Relaxed structures: SnGeS4

In SnGeS4, one Ge atom in 10 was replaced by Al or Sb. All runs used one cell of 60 atoms, in which the atoms and the lattice relaxed.

Al substituting for Ge in SnGeS4 (I41/a), 1 in 10, spin-polarized, relaxed in PBE+D3(BJ):
{"group": "I-4", "cell": {"a": 11.446, "c": 21.837}, "sites": [["Al", "2a", 0, 0, 0], ["Ge", "2c", 0, 0.5, 0.25], ["Ge", "8g", 0.1001, 0.3002, 0.5], ["Ge", "8g", 0.1003, 0.7997, 0.7505], ["S", "8g", 0.0393, 0.1537, 0.8184], ["S", "8g", 0.0395, 0.6546, 0.4323], ["S", "8g", 0.0456, 0.1409, 0.0688], ["S", "8g", 0.0456, 0.64, 0.182], ["S", "8g", 0.0534, 0.1597, 0.5678], ["S", "8g", 0.0539, 0.6598, 0.6825], ["S", "8g", 0.0588, 0.6453, 0.9326], ["S", "8g", 0.0598, 0.1461, 0.3172], ["S", "8g", 0.241, 0.253, 0.433], ["S", "8g", 0.2417, 0.7535, 0.8175], ["Sn", "2b", 0, 0, 0.5], ["Sn", "2d", 0, 0.5, 0.75], ["Sn", "8g", 0.0988, 0.2974, 0.0021], ["Sn", "8g", 0.0998, 0.8006, 0.2491]]}

Sb substituting for Ge in SnGeS4 (I41/a), 1 in 10, spin-polarized, relaxed in PBE+D3(BJ):
{"group": "I-4", "cell": {"a": 11.53, "c": 21.712}, "sites": [["Ge", "2c", 0, 0.5, 0.25], ["Ge", "8g", 0.1009, 0.7988, 0.7504], ["Ge", "8g", 0.1066, 0.2957, 0.5001], ["S", "8g", 0.0283, 0.6566, 0.4302], ["S", "8g", 0.0387, 0.1543, 0.8184], ["S", "8g", 0.0451, 0.6412, 0.1823], ["S", "8g", 0.0492, 0.1577, 0.0755], ["S", "8g", 0.0539, 0.6594, 0.6824], ["S", "8g", 0.0563, 0.1579, 0.5681], ["S", "8g", 0.0605, 0.6467, 0.9336], ["S", "8g", 0.061, 0.1458, 0.3174], ["S", "8g", 0.2421, 0.7522, 0.8175], ["S", "8g", 0.2481, 0.7514, 0.5659], ["Sb", "2a", 0, 0, 0], ["Sn", "2b", 0, 0, 0.5], ["Sn", "2d", 0, 0.5, 0.75], ["Sn", "8g", 0.0982, 0.312, 0.0041], ["Sn", "8g", 0.0989, 0.8018, 0.2494]]}
